Relaxed structures: HfW2N3

Hydrostatic pressure was applied to HfW2N3. The atoms and the lattice relaxed at each pressure.

HfW2N3 (P2/m), unstable to distortion according to a learned potential, relaxed in PBE (VASP):
{"group": "P2/m", "cell": {"a": 5.279, "b": 3.081, "c": 7.923, "beta": 90.84}, "sites": [["Hf", "2n", 0.3332, 0.5, 0.3288], ["N", "1f", 0, 0.5, 0.5], ["N", "1g", 0.5, 0, 0.5], ["N", "2m", 0.1512, 0, 0.167], ["N", "2n", 0.3173, 0.5, 0.8325], ["W", "1b", 0, 0.5, 0], ["W", "1d", 0.5, 0, 0], ["W", "2m", 0.1784, 0, 0.6534]]}

HfW2N3 (P2/m), unstable to distortion according to a learned potential, relaxed in PBEsol (SIESTA):
{"group": "P2/m", "cell": {"a": 5.256, "b": 3.069, "c": 7.832, "beta": 90.74}, "sites": [["Hf", "2n", 0.3334, 0.5, 0.3292], ["N", "1f", 0, 0.5, 0.5], ["N", "1g", 0.5, 0, 0.5], ["N", "2m", 0.1516, 0, 0.1664], ["N", "2n", 0.3182, 0.5, 0.8323], ["W", "1b", 0, 0.5, 0], ["W", "1d", 0.5, 0, 0], ["W", "2m", 0.1759, 0, 0.6531]]}

HfW2N3 (P2/m), at 2.5 GPa, relaxed in PBE (VASP):
{"group": "P2/m", "cell": {"a": 5.267, "b": 3.072, "c": 7.903, "beta": 90.79}, "sites": [["Hf", "2n", 0.333, 0.5, 0.3291], ["N", "1f", 0, 0.5, 0.5], ["N", "1g", 0.5, 0, 0.5], ["N", "2m", 0.1515, 0, 0.1669], ["N", "2n", 0.3179, 0.5, 0.8325], ["W", "1b", 0, 0.5, 0], ["W", "1d", 0.5, 0, 0], ["W", "2m", 0.1783, 0, 0.6539]]}

HfW2N3 (P2/m), at 2.5 GPa, relaxed in PBEsol (SIESTA):
{"group": "P2/m", "cell": {"a": 5.241, "b": 3.057, "c": 7.826, "beta": 90.7}, "sites": [["Hf", "2n", 0.3332, 0.5, 0.3294], ["N", "1f", 0, 0.5, 0.5], ["N", "1g", 0.5, 0, 0.5], ["N", "2m", 0.1517, 0, 0.1662], ["N", "2n", 0.3186, 0.5, 0.8325], ["W", "1b", 0, 0.5, 0], ["W", "1d", 0.5, 0, 0], ["W", "2m", 0.176, 0, 0.6537]]}

HfW2N3 (P2/m), at 5 GPa, relaxed in PBE (VASP):
{"group": "P2/m", "cell": {"a": 5.251, "b": 3.059, "c": 7.902, "beta": 90.72}, "sites": [["Hf", "2n", 0.3327, 0.5, 0.3295], ["N", "1f", 0, 0.5, 0.5], ["N", "1g", 0.5, 0, 0.5], ["N", "2m", 0.152, 0, 0.1666], ["N", "2n", 0.3187, 0.5, 0.833], ["W", "1b", 0, 0.5, 0], ["W", "1d", 0.5, 0, 0], ["W", "2m", 0.1782, 0, 0.655]]}

HfW2N3 (P2/m), at 5 GPa, relaxed in PBEsol (SIESTA):
{"group": "P2/m", "cell": {"a": 5.228, "b": 3.04, "c": 7.833, "beta": 90.56}, "sites": [["Hf", "2n", 0.3331, 0.5, 0.3299], ["N", "1f", 0, 0.5, 0.5], ["N", "1g", 0.5, 0, 0.5], ["N", "2m", 0.1524, 0, 0.1661], ["N", "2n", 0.3195, 0.5, 0.833], ["W", "1b", 0, 0.5, 0], ["W", "1d", 0.5, 0, 0], ["W", "2m", 0.176, 0, 0.655]]}

HfW2N3 (P2/m), at 10 GPa, relaxed in PBE (VASP):
{"group": "P2/m", "cell": {"a": 5.244, "b": 2.952, "c": 8.077, "beta": 91.35}, "sites": [["Hf", "2n", 0.3335, 0.5, 0.6666], ["N", "1f", 0, 0.5, 0.5], ["N", "1g", 0.5, 0, 0.5], ["N", "2m", 0.1568, 0, 0.8348], ["N", "2n", 0.3246, 0.5, 0.1651], ["W", "1b", 0, 0.5, 0], ["W", "1d", 0.5, 0, 0], ["W", "2m", 0.1739, 0, 0.3385]]}

HfW2N3 (P2/m), at 10 GPa, relaxed in PBEsol (SIESTA):
{"group": "P2/m", "cell": {"a": 5.197, "b": 2.923, "c": 8.08, "beta": 91.32}, "sites": [["Hf", "2n", 0.3348, 0.5, 0.6666], ["N", "1f", 0, 0.5, 0.5], ["N", "1g", 0.5, 0, 0.5], ["N", "2m", 0.1568, 0, 0.835], ["N", "2n", 0.3241, 0.5, 0.1651], ["W", "1b", 0, 0.5, 0], ["W", "1d", 0.5, 0, 0], ["W", "2m", 0.1728, 0, 0.3387]]}
